Magnetic moments of Nb2VNi9 (P63mc)

The starting structure is that of NbCo3 (P63mc), with the Nb on one of its sites replaced by V, and Co replaced by Ni.

VASP relaxed the atoms and the lattice in PBE, with PBE PAW potentials (V_pv, Ni_pv, Nb_pv), a 520 eV cutoff, Gaussian smearing of 0.1 eV and 7×7×2 k-points along the computed cell's own vectors. The spins are collinear and spin–orbit coupling is left out, so no moment has an orbital part. An atom's moment is the part within a sphere round it, so the atoms' moments needn't add up to the cell's. In a test, such moments on V to Ni lay typically 0.2 to 0.4 μB from measured ordered moments. In a test, a search of spin orders like the one below ended with antiparallel spins for three in four known antiferromagnets, and with parallel ones for seven in eight ferromagnets.

Computing times, on virtual CPUs of a shared Intel Xeon server
Method | k-points | Work | Runs | Total CPU time
PBE (VASP) | 7×7×2 | 1 cell of 24 atoms, relaxed | 3 | 5.6 h
A total includes any relaxation, mostly from another method's geometry, and further runs for band edges, spin states, other properties or references, whose cells and meshes can differ.

The PBE formation energy is against the pure elements, each relaxed by the same method, and has no fitted corrections. In a test on known compounds, such values lay typically 0.05 eV per atom from measured enthalpies, and over 0.18 in one case of ten. It doesn't show whether the crystal is stable against other compounds.

The crystal is hexagonal (P63mc). Its 24-atom cell in extended XYZ format, in Å:
24
Lattice="4.6979 0 0 -2.349 4.0685 0 0 0 15.3334" pbc="T T T"
V 0 0 1.43
V 0 0 9.097
Ni 3.521 2.033 7.663
Ni 0 1.337 3.829
Ni 0 2.712 12.973
Ni -1.191 3.4 3.829
Ni 2.349 2.732 11.495
Ni 0 2.712 5.735
Ni 3.54 0.668 11.495
Ni 1.177 2.033 7.663
Ni 1.191 3.4 3.829
Ni -1.172 2.035 15.329
Ni 2.349 1.356 5.307
Ni 2.349 1.356 9.557
Ni 1.158 0.668 11.495
Ni 2.349 0.002 7.663
Ni 0 2.712 1.89
Ni 1.172 2.035 15.329
Ni 2.349 1.356 13.402
Ni 0 4.066 15.329
Nb 2.349 1.356 2.499
Nb 0 0 13.832
Nb 0 0 6.165
Nb 0 2.712 10.165

Spin moments in μB, in the same order of atoms:
PBE: 1.58 1.58 0.08 0.15 0.06 0.15 0.15 0.00 0.15 0.08 0.15 0.08 0.06 0.15 0.15 0.08 0.15 0.08 0.00 0.08 0.15 0.01 0.01 0.15

Net spin moment of the 24-atom cell: PBE gives 5.75 μB
Formation energy: PBE gives −0.176 eV/atom
Volume: PBE gives 12.21 Å³ per atom

In PBE the state given has parallel spins, and no gap or one of under 0.1 eV. Its spins started with sizes of 2.5 μB on V and 1.5 μB on Ni. The crystal was first relaxed from a start with parallel spins, and one other pattern of signs was then tried at that geometry. The first state is the one given. The other had antiparallel spins that cancel, and lay 8 meV per atom of V above it. So small a difference leaves the true order open. The relaxation kept the symmetry of the atoms and their starting spins. Any distortions of under 0.02 Å were then averaged out.